Relaxed structures: YIn3N4

The amount of Pb in YIn3N4 was varied, by putting it in place of one In atom (site 1 of 2) in cells of 32 and 16 atoms. In each cell the atoms and the lattice relaxed.

YIn3N4 (Pmmm), relaxed in PBEsol (VASP):
{"group": "Pmmm", "cell": {"a": 3.337, "b": 4.751, "c": 6.574}, "sites": [["In", "1a", 0, 0, 0], ["In", "2t", 0.5, 0.5, 0.2477], ["N", "1e", 0, 0.5, 0], ["N", "1g", 0, 0.5, 0.5], ["N", "2s", 0.5, 0, 0.2446], ["Y", "1c", 0, 0, 0.5]]}

Pb substituting for In (site 1 of 2) in YIn3N4 (Pmmm), 8.33% Pb, relaxed in PBEsol (VASP):
{"group": "Fmmm", "cell": {"a": 9.554, "b": 13.234, "c": 13.424}, "sites": [["In", "4b", 0, 0, 0.5], ["In", "8i", 0, 0, 0.2516], ["In", "32p", 0.2485, 0.1246, 0.3743], ["N", "8d", 0.25, 0, 0.25], ["N", "8e", 0.25, 0.25, 0], ["N", "8f", 0.25, 0.25, 0.25], ["N", "8g", 0.2444, 0, 0.5], ["N", "16m", 0, 0.1225, 0.3748], ["N", "16m", 0, 0.1252, 0.1275], ["Pb", "4a", 0, 0, 0], ["Y", "8c", 0, 0.25, 0.25], ["Y", "8h", 0, 0.2473, 0.5]]}

Pb substituting for In (site 1 of 2) in YIn3N4 (Pmmm), 16.7% Pb, relaxed in PBEsol (VASP):
{"group": "Fmmm", "cell": {"a": 6.757, "b": 9.574, "c": 13.353}, "sites": [["In", "4b", 0, 0, 0.5], ["In", "16j", 0.25, 0.25, 0.1255], ["N", "8c", 0, 0.25, 0.25], ["N", "8h", 0, 0.2421, 0.5], ["N", "16n", 0.2451, 0, 0.3737], ["Pb", "4a", 0, 0, 0], ["Y", "8i", 0, 0, 0.2503]]}
